Trigonal In2Ga4Sb3As3 from first principles

This crystal was built from In2Ga4P3As3 (P3m1; itself made from GaAs by substitution) by replacing P by Sb.

How was it computed?
VASP relaxed the cell in PBE, with PBE PAW potentials (Ga_d, As, In_d, Sb), a 520 eV cutoff, Gaussian smearing of 0.1 eV. A copy was also relaxed with the machine-learned potential PET-OMat-S.

Computing times, on virtual CPUs of a shared server
Method | k-points | One run
PBE (VASP) | 7×7×1 | 4.4 min on 1 CPU
PET-OMat-S | n/a | under 1 s on 1 CPU
One run is the wall time to compute the 12-atom cell from scratch, at fixed geometry with those k-points, plus any analysis of its bands, orbitals and charges, which differs between methods.

Where are the atoms?
Trigonal, P3m1 (No. 156), with a = 4.325 Å, c = 21.390 Å
Sb 1c (2/3, 1/3, 0.8699), 1b (1/3, 2/3, 0.7002), 1b (1/3, 2/3, 0.0398)
Ga 1c (2/3, 1/3, 0.6558), 1b (1/3, 2/3, 0.8258), 1b (1/3, 2/3, 0.5037), 1c (2/3, 1/3, 0.9960)
As 1c (2/3, 1/3, 0.5386), 1b (1/3, 2/3, 0.3865), 1c (2/3, 1/3, 0.2178)
In 1c (2/3, 1/3, 0.3433), 1b (1/3, 2/3, 0.1745)

What does the calculation predict?
Method | Formation energy (eV/atom) | Volume per atom (Å³) | Bulk modulus (GPa)
PBE | −0.192 | 28.88 | n/a
PET-OMat-S | −0.187 | 28.89 | 47

It has no band gap in PBE.

What is known of its stability?
At 0 K, PET-OMat-S finds no imaginary vibration in a supercell of 48 atoms.